Crystal record: Nb2RhAu2 (Immm)

The starting structure is a calculated one from the Alexandria database (agm005869081).

Our DFT code relaxed the cell in r2SCAN, with our DFT code's soft PAW datasets, plane waves to 500 eV, Gaussian smearing of 0.1 eV. That geometry also served for the hybrid HSE06 (our DFT code) and the hybrid HISS+SOC (our DFT code). A copy was also relaxed with PBEsol (our DFT code).

Computing times, on virtual CPUs of a shared Intel Xeon server
Method | k-points | One run
r2SCAN (our DFT code) | 12×12×12 | 1.9 min on 2 CPUs
r2SCAN (VASP) | 12×12×12 | not given
PBEsol (our DFT code) | 12×12×12 | 2.1 min on 1 CPU
r2SCAN+SOC (our DFT code) | 12×12×12 | 2.6 min on 4 CPUs
MS-PBEl (VASP) | 12×12×12 | not given
HSE06 (our DFT code) | 11×11×11 | 62 s on 12 CPUs
HISS+SOC (our DFT code) | 11×11×11 | 5.9 min on 16 CPUs
PBEsol+DMFT (w2dynamics) | 12×12×12 | not given
One run is the wall time to compute the 5-atom cell from scratch, at fixed geometry with those k-points, plus any analysis of its bands, orbitals and charges, which differs between methods. DMFT's k-points and times are for primitive cells, which can have fewer atoms, and one run covers its bands and all the iterations of its loop.

HSE06 tends to make a metal's bands too wide and its moments too large, so a GGA is often nearer to measurement. HISS+SOC tends to make a metal's bands too wide and its moments too large, so a GGA is often nearer to measurement. HISS is a doubly range-separated hybrid on PBE, with exact exchange only at middle range. The density of states is a broadened average over interpolated bands, and can be 20% or more from the value at the Fermi level itself.

Property | Method and value
Formation energy (eV/atom) | r2SCAN gives −0.266, PBEsol gives −0.273
Volume per atom (Å³) | r2SCAN gives 16.61, PBEsol gives 16.23
Bulk modulus (GPa) | PBEsol gives 215
Density of states at E_F (states/eV per atom) | r2SCAN gives 0.67, HSE06 gives 0.55, PBEsol gives 0.69, HISS+SOC gives 0.53
Highest phonon at Γ (cm⁻¹) | PBEsol gives 210

It has no band gap in r2SCAN, and the states at the Fermi level are mainly Nb d. It has none in HSE06 or HISS+SOC either. Dynamical mean-field theory (PBEsol+DMFT in w2dynamics; U = 3 eV and J = 0.48 eV on Nb d; U = 4.5 eV and J = 0.67 eV on Rh d) describes the paramagnet at 600 K. Such results depend on U and J. The paramagnet is a Fermi liquid. It has a mass enhancement of 1.1 and no large unscreened d moment.

At 0 K, PBEsol finds no imaginary vibration at the zone centre, though the machine-learned potential SevenNet-l3i5 finds it unstable, with imaginary vibration in a supercell of 80 atoms (down to 59i cm⁻¹).

data_Nb2RhAu2
_symmetry_space_group_name_H-M 'Immm'
_symmetry_Int_Tables_number 71
_cell_length_a 2.862
_cell_length_b 4.042
_cell_length_c 14.355
_cell_angle_alpha 90
_cell_angle_beta 90
_cell_angle_gamma 90
loop_
_atom_site_label
_atom_site_fract_x
_atom_site_fract_y
_atom_site_fract_z
Nb1 0 0 0.4059
Rh1 0 0 0
Au1 0 0 0.1974